Relaxed structures: Mo2Co3Si4

Films of Mo2Co3Si4 were cut with (010) or (100) faces. Each has the bulk's composition, and bare surfaces. Indices refer to the conventional cell of the ordered crystal (Imm2). The in-plane lattice was held at the bulk's, and all atoms relaxed.

Mo2Co3Si4 (Imm2), relaxed in PBEsol (GPAW):
{"group": "Imm2", "cell": {"a": 3.842, "b": 11.58, "c": 5.457}, "sites": [["Co", "2b", 0, 0.5, 0.9994], ["Co", "4d", 0, 0.1651, 0], ["Mo", "4d", 0, 0.3328, 0.2513], ["Si", "2a", 0, 0, 0.2498], ["Si", "2a", 0, 0, 0.7447], ["Si", "4d", 0, 0.336, 0.7518]]}

The (010) surface of Mo2Co3Si4 (Imm2), 11.6 Å film, relaxed in PBEsol (GPAW):
18
Lattice="5.4573 0 0 0 3.842 0 0 0 22.6499" pbc="T T F"
Si 1.403 0 6.469
Mo 4.146 0 6.524
Co 2.786 1.921 6.641
Si 1.314 1.921 8.345
Si 4.094 1.921 8.415
Co 5.411 0 8.465
Si 1.341 0 10.315
Mo 4.077 0 10.363
Co 2.715 1.921 10.352
Co 5.444 0 12.298
Mo 1.349 1.921 12.287
Si 4.069 1.921 12.335
Si 1.366 0 14.235
Co 2.682 1.921 14.185
Si 4.043 0 14.305
Co 0.057 0 16.009
Mo 1.417 1.921 16.126
Si 4.132 1.921 16.181

The (100) surface of Mo2Co3Si4 (Imm2), 7.7 Å film, relaxed in r2SCAN (VASP):
36
Lattice="5.4664 0 0 0 11.59 0 0 0 18.7533" pbc="T T F"
Si 4.1 1.83 6.426
Si 4.1 9.76 6.426
Mo 1.312 1.913 6.509
Mo 1.312 9.677 6.509
Co 2.65 0 6.639
Co 2.738 3.872 6.573
Si 1.48 5.795 6.585
Si 4.025 5.795 6.584
Co 2.738 7.718 6.573
Si 1.371 0 8.439
Si 4.12 0 8.4
Co 0.032 1.927 8.441
Mo 4.117 3.83 8.364
Si 1.371 3.906 8.4
Co 0.011 5.795 8.421
Si 1.371 7.684 8.4
Mo 4.117 7.76 8.364
Co 0.032 9.663 8.441
Co 2.744 0 10.332
Co 2.766 3.868 10.312
Si 4.104 5.795 10.314
Co 2.766 7.722 10.312
Si 4.104 1.889 10.353
Mo 1.383 1.965 10.39
Si 1.386 5.795 10.353
Mo 1.383 9.625 10.39
Si 4.104 9.701 10.353
Co 5.383 5.795 12.114
Si 1.292 0 12.169
Si 4.213 0 12.169
Co 0.005 1.923 12.18
Mo 4.045 3.882 12.244
Mo 4.045 7.708 12.244
Co 0.005 9.667 12.18
Si 1.367 3.965 12.327
Si 1.367 7.625 12.327

The (100) surface of Mo2Co3Si4 (Imm2), 7.7 Å film, relaxed in PBEsol (GPAW):
36
Lattice="5.4573 0 0 0 11.5799 0 0 0 18.7533" pbc="T T F"
Si 4.094 1.841 6.426
Si 4.094 9.739 6.426
Mo 1.317 1.916 6.517
Mo 1.317 9.664 6.517
Co 2.648 0 6.634
Co 2.732 3.862 6.573
Si 1.466 5.79 6.566
Si 4.025 5.79 6.589
Co 2.732 7.718 6.573
Si 1.368 0 8.439
Si 4.113 0 8.399
Co 0.033 1.928 8.439
Mo 4.108 3.828 8.367
Si 1.367 3.895 8.404
Co 0.009 5.79 8.427
Si 1.367 7.685 8.404
Mo 4.108 7.752 8.367
Co 0.033 9.652 8.439
Co 2.738 0 10.327
Si 4.095 1.895 10.349
Co 2.762 3.862 10.314
Si 4.096 5.79 10.314
Co 2.762 7.718 10.314
Si 4.095 9.685 10.349
Mo 1.38 1.962 10.387
Si 1.384 5.79 10.354
Mo 1.38 9.618 10.387
Co 5.377 5.79 12.12
Si 1.297 0 12.164
Si 4.195 0 12.187
Co 0.003 1.928 12.18
Mo 4.045 3.874 12.236
Mo 4.045 7.706 12.236
Co 0.003 9.652 12.18
Si 1.365 3.949 12.328
Si 1.365 7.631 12.328
